Relaxed structures: MoPd4

In MoPd4, every Pd atom was replaced by Cu, Ag or Au. Each began in the structure of MoPd4, and the atoms and the lattice relaxed within its symmetry.

MoPd4 (I4/m), relaxed in vdW-DF2 (VASP):
{"group": "I4/m", "cell": {"a": 6.45, "c": 3.988}, "sites": [["Mo", "2a", 0, 0, 0], ["Pd", "8h", 0.1025, 0.7065, 0.5]]}

MoCu4 (I4/m), relaxed in r2SCAN (VASP):
{"group": "I4/m", "cell": {"a": 5.659, "c": 3.884}, "sites": [["Cu", "8h", 0.09, 0.6986, 0.5], ["Mo", "2a", 0, 0, 0]]}

MoCu4 (I4/m), relaxed in PBEsol (VASP):
{"group": "I4/m", "cell": {"a": 5.649, "c": 3.845}, "sites": [["Cu", "8h", 0.0912, 0.6989, 0.5], ["Mo", "2a", 0, 0, 0]]}

MoCu4 (I4/m), relaxed in vdW-DF2 (VASP):
{"group": "I4/m", "cell": {"a": 5.916, "c": 4.001}, "sites": [["Cu", "8h", 0.0939, 0.6998, 0.5], ["Mo", "2a", 0, 0, 0]]}

MoAg4 (I4/m), spin-polarized, relaxed in PBEsol (VASP):
{"group": "I4/m", "cell": {"a": 6.42, "c": 4.009}, "sites": [["Ag", "8h", 0.1024, 0.7019, 0.5], ["Mo", "2a", 0, 0, 0]]}

MoAg4 (I4/m), spin-polarized, relaxed in vdW-DF2 (VASP):
{"group": "I4/m", "cell": {"a": 6.817, "c": 4.247}, "sites": [["Ag", "8h", 0.1012, 0.7035, 0.5], ["Mo", "2a", 0, 0, 0]]}

MoAu4 (I4/m), relaxed in vdW-DF2 (VASP):
{"group": "I4/m", "cell": {"a": 6.737, "c": 4.296}, "sites": [["Au", "8h", 0.1071, 0.7066, 0.5], ["Mo", "2a", 0, 0, 0]]}

MoAg4 (I4/m), held on the lattice of MoPd4, relaxed in r2SCAN (VASP):
{"group": "I4/m", "cell": {"a": 6.215, "c": 3.849}, "sites": [["Ag", "8h", 0.1026, 0.7003, 0.5], ["Mo", "2a", 0, 0, 0]]}

MoAg4 (I4/m), held on the lattice of MoPd4, relaxed in PBEsol (VASP):
{"group": "I4/m", "cell": {"a": 6.157, "c": 3.824}, "sites": [["Ag", "8h", 0.1029, 0.7003, 0.5], ["Mo", "2a", 0, 0, 0]]}

MoAg4 (I4/m), held on the lattice of MoPd4, relaxed in vdW-DF2 (VASP):
{"group": "I4/m", "cell": {"a": 6.45, "c": 3.988}, "sites": [["Ag", "8h", 0.1028, 0.701, 0.5], ["Mo", "2a", 0, 0, 0]]}
